Relaxed structures: W2MoS3Se3

In a sheet of W2MoS3Se3, a fraction x of the S atoms was replaced by Te. Every composition used one cell of 9 atoms with 3 of these sites, and the atoms and the in-plane lattice relaxed.

A sheet of W2MoS3Se3, relaxed in PBE (GPAW):
9
Lattice="8.5931 -0.0002 0 -0.615 3.1925 0 0 0 16.4141" pbc="T T F"
Se 3.678 0.708 6.493
S 6.161 2.842 6.625
S 0.595 1.77 6.678
W 5.566 1.072 8.173
W 2.427 2.123 8.199
Mo 7.963 3.189 8.205
S 6.131 2.837 9.732
Se 3.71 0.715 9.88
Se 0.589 1.769 9.924

A sheet of W2MoTeS2Se3, relaxed in PBE (GPAW):
9
Lattice="8.7364 -0.0011 0 -0.6256 3.2475 0 0 0 16.5306" pbc="T T F"
Te 0.597 1.799 6.377
Se 3.807 0.733 6.622
S 6.201 2.879 6.771
W 5.66 1.09 8.323
W 2.52 2.169 8.284
Mo 8.045 3.234 8.284
Se 0.608 1.801 9.928
S 6.236 2.885 9.858
Se 3.759 0.724 9.982

A sheet of W2MoTe2SSe3, relaxed in PBE (GPAW):
9
Lattice="8.8671 -0.0075 0 -0.6373 3.3084 0 0 0 16.6165" pbc="T T F"
Te 0.59 1.829 6.378
Se 3.867 0.745 6.598
S 6.293 2.928 6.871
W 2.559 2.209 8.237
W 5.694 1.097 8.342
Mo 8.207 3.297 8.3
Se 3.751 0.723 9.937
Se 0.675 1.846 9.896
Te 6.344 2.938 10.258

A sheet of W2MoTe3Se3, relaxed in PBE (GPAW):
9
Lattice="9.0622 -0.0035 0 -0.6498 3.3731 0 0 0 16.7024" pbc="T T F"
Te 0.686 1.881 6.489
Te 6.439 2.989 6.571
Se 3.873 0.746 6.732
Mo 0.048 0.009 8.363
W 5.751 1.108 8.412
W 2.611 2.252 8.375
Se 3.828 0.737 10.049
Se 0.684 1.881 9.982
Te 6.492 3 10.231
